Triclinic Rb2ScInIBr5 from first principles

Rb2ScInIBr5 was modelled from Rb2ScInI6 (R3) by replacing 83.3% of the I by Br in an ordered pattern.

Method
Our DFT code relaxed the cell in r2SCAN, with our DFT code's soft PAW datasets, plane waves to 500 eV, Gaussian smearing of 0.02 eV. That geometry also served for the hybrid HSE06 (our DFT code). A copy was also relaxed with PBEsol (our DFT code).

Computing times, on virtual CPUs of a shared AMD EPYC server
Method | k-points | One run
r2SCAN (our DFT code) | 4×4×4 | 2 min on 1 CPU
PBEsol (our DFT code) | 4×4×4 | 72 s on 1 CPU
r2SCAN+D3(BJ)-ATM+SOC (our DFT code) | 4×4×4 | 2.5 min on 2 CPUs
mTASK (VASP) | 4×4×4 | not given
HSE06 (our DFT code) | 2×2×2 | 47 s on 1 CPU
One run is the wall time to compute the 10-atom cell from scratch, at fixed geometry with those k-points, plus any analysis of its bands, orbitals and charges, which differs between methods.

Spin-orbit coupling is left out of the properties listed below, though the crystal holds I. The formation energy's elemental references include the Br2 molecule and the I2 molecule.

Properties
Property | r2SCAN | HSE06 | PBEsol
Band gap (eV) | 2.48 | 3.20 | 2.07
Formation energy (eV/atom) | −1.808 | n/a | −1.616
Volume per atom (Å³) | 37.99 | n/a | 36.41
Bulk modulus (GPa) | n/a | n/a | 16

In r2SCAN the gap is nearly direct; the valence edge is mainly In s and Br p; the conduction edge is mainly Sc d.

Stability
At 0 K, r2SCAN finds a vibration that is very soft or unstable. Its r2SCAN energy of mixing from Rb2ScInI6 and Rb2ScInBr6 in the R-3 structure is −3 meV/atom.

Structure
The crystal is triclinic (P1). Its primitive cell in extended XYZ format, in Å:
10
Lattice="0.1199 -6.2272 4.6704 -3.7354 -6.2359 -2.4482 4.5128 -6.6229 -2.7519" pbc="T T T"
Sc 0.705 -13.806 -0.47
Rb 0.637 -18.466 -0.311
Rb 0.485 -9.158 -0.436
In 0.251 -4.139 -0.095
Br -2.972 -8.495 0.165
Br 2.199 -8.949 -3.527
Br 2.512 -9.317 2.4
Br -1.005 -12.352 -1.901
Br 2.573 -11.973 -0.815
I -0.262 -12.333 1.966